Relaxed structures: Ru2CoNi3

Films of Ru2CoNi3 with (11-20) faces were cut to different thicknesses. Each has the bulk's composition, and bare surfaces. The in-plane lattice was held at the bulk's, and all atoms relaxed.

The (11-20) surface of Ru2CoNi3 (P3m1), 3.9 Å film, spin-polarized, relaxed in PBEsol:
18
Lattice="11.994 0 0 0 4.4893 0 0 0 15.5919" pbc="T T F"
Ru 4.944 2.255 6.561
Ru 7.042 3.689 6.553
Ni 0.963 2.289 6.677
Co 9.093 2.38 6.691
Ni 2.922 3.64 6.662
Ni 11.018 3.713 6.674
Ru 4.989 0.014 7.796
Ni 0.975 0.071 7.796
Co 9.073 0.14 7.796
Ni 2.911 1.378 7.796
Ru 7.007 1.449 7.796
Ni 11.027 1.419 7.796
Ni 0.963 2.289 8.915
Co 9.093 2.38 8.901
Ni 2.922 3.64 8.93
Ni 11.018 3.713 8.918
Ru 4.944 2.255 9.031
Ru 7.042 3.689 9.039

The (11-20) surface of Ru2CoNi3 (P3m1), 5.2 Å film, spin-polarized, relaxed in PBEsol:
24
Lattice="11.994 0 0 0 4.4893 0 0 0 16.8879" pbc="T T F"
Ru 4.961 2.225 6.517
Ru 7.016 3.706 6.522
Ni 2.948 3.651 6.689
Ni 11.014 3.697 6.736
Ni 0.974 2.317 6.774
Co 9.085 2.385 6.76
Ni 0.979 0.053 7.779
Co 9.071 0.091 7.779
Ni 2.922 1.418 7.792
Ni 11.019 1.441 7.794
Ru 7.02 1.466 7.769
Ru 4.956 4.487 7.788
Ru 4.956 2.243 9.1
Ni 0.979 2.297 9.109
Co 9.071 2.336 9.109
Ni 2.922 3.662 9.096
Ru 7.02 3.71 9.119
Ni 11.019 3.686 9.094
Ni 0.974 0.072 10.114
Co 9.085 0.14 10.128
Ni 2.948 1.406 10.198
Ni 11.014 1.452 10.152
Ru 7.016 1.461 10.366
Ru 4.961 4.469 10.371

The (11-20) surface of Ru2CoNi3 (P3m1), 6.5 Å film, spin-polarized, relaxed in PBEsol:
30
Lattice="11.994 0 0 0 4.4893 0 0 0 18.1838" pbc="T T F"
Ru 4.934 2.238 6.508
Ru 7.068 3.734 6.493
Co 9.111 2.353 6.745
Ni 2.909 3.653 6.731
Ni 0.957 2.289 6.784
Ni 11.021 3.711 6.772
Ru 7.023 1.495 7.718
Ru 4.982 4.485 7.727
Ni 0.974 0.043 7.847
Co 9.062 0.094 7.826
Ni 2.923 1.413 7.819
Ni 11.012 1.441 7.853
Ru 4.962 2.215 9.092
Ni 0.972 2.252 9.092
Co 9.056 2.278 9.092
Ni 2.936 3.698 9.092
Ni 10.999 3.728 9.092
Ru 7.038 3.759 9.092
Ni 0.974 0.043 10.337
Ni 11.012 1.441 10.33
Co 9.062 0.094 10.358
Ni 2.923 1.413 10.365
Ru 7.023 1.495 10.466
Ru 4.982 4.485 10.457
Ni 0.957 2.289 11.4
Co 9.111 2.353 11.439
Ni 11.021 3.711 11.412
Ni 2.909 3.653 11.453
Ru 4.934 2.238 11.676
Ru 7.068 3.734 11.691

The (11-20) surface of Ru2CoNi3 (P3m1), 7.8 Å film, spin-polarized, relaxed in PBEsol:
36
Lattice="11.994 0 0 0 4.4893 0 0 0 19.4798" pbc="T T F"
Ru 4.936 2.238 6.488
Ru 7.063 3.747 6.46
Ni 0.951 2.291 6.84
Co 9.119 2.355 6.782
Ni 2.904 3.635 6.762
Ni 11.031 3.7 6.811
Ru 4.987 0.002 7.711
Ru 7.023 1.501 7.714
Co 9.056 0.082 7.821
Ni 2.926 1.405 7.847
Ni 0.976 0.052 7.897
Ni 11.008 1.427 7.908
Ru 4.971 2.233 9.059
Ni 0.974 2.27 9.147
Co 9.055 2.278 9.128
Ni 2.938 3.705 9.124
Ni 10.995 3.727 9.134
Ru 7.034 3.755 9.053
Ni 0.974 0.026 10.332
Ni 10.995 1.482 10.346
Co 9.055 0.033 10.351
Ni 2.938 1.46 10.356
Ru 7.034 1.511 10.427
Ru 4.971 4.478 10.421
Ni 0.976 2.297 11.583
Ni 2.926 3.65 11.632
Ni 11.008 3.671 11.572
Co 9.056 2.327 11.658
Ru 4.987 2.246 11.769
Ru 7.023 3.746 11.765
Ni 0.951 0.046 12.64
Co 9.119 0.11 12.698
Ni 2.904 1.391 12.718
Ni 11.031 1.456 12.669
Ru 7.063 1.502 13.019
Ru 4.936 4.483 12.992
